Relaxed structures: Mg3O2Se

In Mg3O2Se, one O atom in 8 was replaced by N, F or P. All runs used one cell of 24 atoms, in which the atoms and the lattice relaxed.

N substituting for O in Mg3O2Se (P-3m1), 1 in 8, relaxed in PBE (VASP):
{"group": "P3m1", "cell": {"a": 6.516, "c": 8.426}, "sites": [["Mg", "1a", 0, 0, 0.28], ["Mg", "1b", "1/3", "2/3", 0.7196], ["Mg", "1c", "2/3", "1/3", 0.9984], ["Mg", "3d", 0.1629, 0.3257, 0.9945], ["Mg", "3d", 0.3229, 0.1615, 0.7223], ["Mg", "3d", 0.5005, 0.001, 0.2799], ["N", "1a", 0, 0, 0.8574], ["O", "1b", "1/3", "2/3", 0.143], ["O", "3d", 0.0011, 0.5006, 0.856], ["O", "3d", 0.3405, 0.1703, 0.1495], ["Se", "1c", "2/3", "1/3", 0.5083], ["Se", "3d", 0.1673, 0.3347, 0.4956]]}

F substituting for O in Mg3O2Se (P-3m1), 1 in 8, relaxed in PBE (VASP):
24
Lattice="6.7632 -0.0037 -0.0099 -3.3848 5.8334 0.0017 -0.0121 -0.0046 8.2625" pbc="T T T"
Mg 1.661 2.97 0.048
Mg 3.32 5.806 0.042
Mg 5.047 2.932 0.05
Mg 0.1 5.769 0.072
O -0.01 1.947 1.217
O 3.302 1.928 1.157
O -1.703 4.923 1.162
O 1.689 4.853 1.216
Mg 5.094 0.926 2.419
Mg 1.693 0.958 2.368
Mg 0.03 3.879 2.424
Mg 3.321 3.889 2.413
Se -1.695 2.912 3.996
Se 0.016 0 4.187
Se 3.356 0.007 4.199
Se 1.682 2.885 4.204
Mg 3.518 2.023 5.826
Mg -1.699 4.708 5.833
Mg -0.113 1.995 5.858
Mg 1.679 4.864 5.868
O 5.046 0.981 7.071
F 1.376 1.107 7.119
O -0.033 3.887 7.08
O 3.399 3.878 7.055

P substituting for O in Mg3O2Se (P-3m1), 1 in 8, relaxed in PBE (VASP):
{"group": "P3m1", "cell": {"a": 6.759, "c": 8.522}, "sites": [["Mg", "1a", 0, 0, 0.2516], ["Mg", "1b", "1/3", "2/3", 0.6995], ["Mg", "1c", "2/3", "1/3", 0.0207], ["Mg", "3d", 0.1878, 0.3756, 0.9921], ["Mg", "3d", 0.35, 0.175, 0.7175], ["Mg", "3d", 0.5065, 0.0131, 0.2883], ["O", "1b", "1/3", "2/3", 0.1336], ["O", "3d", 0.0097, 0.5048, 0.8519], ["O", "3d", 0.364, 0.182, 0.1627], ["P", "1a", 0, 0, 0.8744], ["Se", "1c", "2/3", "1/3", 0.5144], ["Se", "3d", 0.164, 0.328, 0.4895]]}
